Relaxed structures: SnGeO4

One point defect at a time was put into SnGeO4: O vacancy (next to 1 Ge and 2 Sn); Ge-on-Sn antisite. The perfect cell has 24 atoms. Its lattice was held, and the atoms relaxed.

SnGeO4 (P21/c), relaxed in PBE (GPAW):
{"group": "P2_1/c", "cell": {"a": 4.961, "b": 4.957, "c": 4.98, "beta": 93.34}, "sites": [["Ge", "2a", 0, 0, 0], ["O", "4e", 0.1511, 0.6713, 0.1853], ["O", "4e", 0.3307, 0.1492, 0.1353], ["Sn", "2d", 0.5, 0, 0.5]]}

A neutral O vacancy (next to 1 Ge and 2 Sn) in SnGeO4 (P21/c), 24-atom cell, relaxed in PBE (GPAW) (doubtful):
23
Lattice="-4.8141 0 4.8329 4.9589 -4.9574 0.1446 4.9589 4.9574 0.1446" pbc="T T T"
Ge 4.947 -4.925 0.158
Ge 4.804 -0.018 0.161
Sn 7.323 -2.335 0.341
O 3.277 -0.838 0.746
O 8.213 -0.588 0.934
O 4.222 1.67 0.942
O 4.387 -3.273 1.013
O 0.741 -0.936 1.493
O 5.764 -0.938 1.638
O 1.672 -3.278 2.001
O 1.765 1.696 2.064
Sn 2.443 -0.201 2.531
Ge 0.061 2.435 2.514
Ge 4.981 2.41 2.476
Sn 2.436 4.879 2.738
O -1.384 -1.697 3.145
O 3.449 -1.801 3.333
O -0.568 0.807 3.375
O 4.258 0.814 3.5
O 0.956 3.522 3.922
O 1.13 -1.18 3.992
O -3.203 0.871 4.334
Sn 2.626 2.165 4.924

A neutral Ge-on-Sn antisite in SnGeO4 (P21/c), 24-atom cell, relaxed in PBE (GPAW):
24
Lattice="-4.8141 0 4.8329 4.9589 -4.9574 0.1446 4.9589 4.9574 0.1446" pbc="T T T"
Ge 0 0 0
Sn 2.479 -2.479 0.072
Ge 4.959 0 0.145
Sn 2.479 2.479 0.072
O 3.31 -0.668 0.849
O 8.332 -0.749 0.943
O 4.246 -3.322 1.039
O 4.304 1.689 0.994
O 5.799 -0.906 1.72
O 0.856 -0.824 1.653
O 1.692 -3.249 1.833
O 1.756 1.65 1.894
Sn -2.407 0 2.416
Ge 0.072 -2.479 2.489
Ge 0.072 2.479 2.489
Ge 2.552 0 2.561
O 3.348 -1.65 3.228
O 3.412 3.249 3.29
O -0.696 0.906 3.402
O 4.248 0.824 3.469
O 0.799 -1.689 4.128
O 0.858 3.322 4.083
O -3.228 0.749 4.179
O 1.794 0.668 4.273
